Relaxed structures: Ta2CN

In Ta2CN, one N atom in 8 was replaced by F or P. All runs used one cell of 32 atoms, in which the atoms and the lattice relaxed.

F substituting for N in Ta2CN (P-3m1), 1 in 8, relaxed in r2SCAN (VASP):
{"group": "P3m1", "cell": {"a": 6.042, "c": 11.578}, "sites": [["C", "1a", 0, 0, 0.6221], ["C", "1c", "2/3", "1/3", 0.3744], ["C", "3d", 0.0008, 0.5004, 0.6276], ["C", "3d", 0.1669, 0.3339, 0.3777], ["F", "1a", 0, 0, 0.0902], ["N", "1c", "2/3", "1/3", 0.8641], ["N", "3d", 0.1678, 0.3356, 0.8813], ["N", "3d", 0.5003, 0.0006, 0.1268], ["Ta", "1b", "1/3", "2/3", 0.2548], ["Ta", "1b", "1/3", "2/3", 0.5023], ["Ta", "1b", "1/3", "2/3", 0.7489], ["Ta", "1b", "1/3", "2/3", 0.9998], ["Ta", "3d", 0.3193, 0.1596, 0.7468], ["Ta", "3d", 0.3324, 0.1662, 0.5021], ["Ta", "3d", 0.3367, 0.1683, 0.2587], ["Ta", "3d", 0.3719, 0.1859, 0.9935]]}

F substituting for N in Ta2CN (P-3m1), 1 in 8, relaxed in PBEsol (VASP):
{"group": "P3m1", "cell": {"a": 5.978, "c": 11.585}, "sites": [["C", "1a", 0, 0, 0.6247], ["C", "1c", "2/3", "1/3", 0.376], ["C", "3d", 0.001, 0.5005, 0.6271], ["C", "3d", 0.1663, 0.3325, 0.3763], ["F", "1a", 0, 0, 0.103], ["N", "1c", "2/3", "1/3", 0.8684], ["N", "3d", 0.167, 0.334, 0.8785], ["N", "3d", 0.5005, 0.001, 0.1249], ["Ta", "1b", "1/3", "2/3", 0.2532], ["Ta", "1b", "1/3", "2/3", 0.5017], ["Ta", "1b", "1/3", "2/3", 0.7493], ["Ta", "1b", "1/3", "2/3", 0.9996], ["Ta", "3d", 0.3262, 0.1631, 0.7473], ["Ta", "3d", 0.3315, 0.1657, 0.5019], ["Ta", "3d", 0.3427, 0.1714, 0.2577], ["Ta", "3d", 0.3643, 0.1822, 0.9942]]}

P substituting for N in Ta2CN (P-3m1), 1 in 8, relaxed in r2SCAN (VASP):
{"group": "P3m1", "cell": {"a": 6.098, "c": 11.539}, "sites": [["C", "1a", 0, 0, 0.6239], ["C", "1c", "2/3", "1/3", 0.3845], ["C", "3d", 0.0009, 0.5004, 0.6263], ["C", "3d", 0.1676, 0.3352, 0.3776], ["N", "1c", "2/3", "1/3", 0.8596], ["N", "3d", 0.0016, 0.5008, 0.124], ["N", "3d", 0.169, 0.3379, 0.874], ["P", "1a", 0, 0, 0.1215], ["Ta", "1b", "1/3", "2/3", 0.0006], ["Ta", "1b", "1/3", "2/3", 0.2538], ["Ta", "1b", "1/3", "2/3", 0.501], ["Ta", "1b", "1/3", "2/3", 0.7478], ["Ta", "3d", 0.326, 0.163, 0.7455], ["Ta", "3d", 0.3315, 0.1658, 0.5025], ["Ta", "3d", 0.3484, 0.1742, 0.2583], ["Ta", "3d", 0.3623, 0.1811, 0.9942]]}

P substituting for N in Ta2CN (P-3m1), 1 in 8, relaxed in PBEsol (VASP):
{"group": "P3m1", "cell": {"a": 6.044, "c": 11.543}, "sites": [["C", "1a", 0, 0, 0.6249], ["C", "1c", "2/3", "1/3", 0.3837], ["C", "3d", 0.0008, 0.5004, 0.6262], ["C", "3d", 0.1676, 0.3351, 0.3772], ["N", "1c", "2/3", "1/3", 0.8631], ["N", "3d", 0.0007, 0.5003, 0.1232], ["N", "3d", 0.1685, 0.337, 0.874], ["P", "1a", 0, 0, 0.1227], ["Ta", "1b", "1/3", "2/3", 0.0008], ["Ta", "1b", "1/3", "2/3", 0.2524], ["Ta", "1b", "1/3", "2/3", 0.5009], ["Ta", "1b", "1/3", "2/3", 0.7485], ["Ta", "3d", 0.3287, 0.1643, 0.746], ["Ta", "3d", 0.3313, 0.1656, 0.5025], ["Ta", "3d", 0.3484, 0.1742, 0.2581], ["Ta", "3d", 0.3571, 0.1786, 0.9938]]}
